Computed properties of Pb3SnTeS3 (P4/mmm)

This crystal was built from Pb3SnSe4 (P4/mmm; itself made from PbSe by substitution) by replacing Se by S, then replacing 25% of the S by Te in an ordered pattern.

PBE: plane-wave DFT (VASP), gave the structure
MACE-MPA-0: machine-learned potential, relaxed for itself

Computing times, on virtual CPUs of a shared server
Method | k-points | One run
PBE (VASP) | 7×7×2 | 2 min on 1 CPU
MACE-MPA-0 | n/a | under 1 s on 1 CPU
One run is the wall time to compute the 8-atom cell from scratch, at fixed geometry with those k-points, plus any analysis of its bands, orbitals and charges, which differs between methods.

A machine-learned potential finds that this structure, once disturbed, distorts and gains at least 12 meV per atom. The formation energy's elemental references include the S8 molecule.

data_Pb3SnTeS3
_symmetry_space_group_name_H-M 'P4/mmm'
_symmetry_Int_Tables_number 123
_cell_length_a 4.324
_cell_length_b 4.324
_cell_length_c 12.267
_cell_angle_alpha 90
_cell_angle_beta 90
_cell_angle_gamma 90
loop_
_atom_site_label
_atom_site_fract_x
_atom_site_fract_y
_atom_site_fract_z
Te1 0 0 0.5
S1 0.5 0.5 0.2494
S2 0 0 0
Sn1 0.5 0.5 0.5
Pb1 0 0 0.2389
Pb2 0.5 0.5 0

Sn has 2 S at 3.07 and 4 Te at 3.06 Å.

At 0 K, MACE-MPA-0 finds it unstable, with imaginary vibration at the zone centre (down to 97i cm⁻¹).

Formation energy (eV/atom): PBE gives −0.436, MACE-MPA-0 gives −0.451
Volume per atom (Å³): PBE gives 28.67, MACE-MPA-0 gives 28.68

It has no band gap in PBE.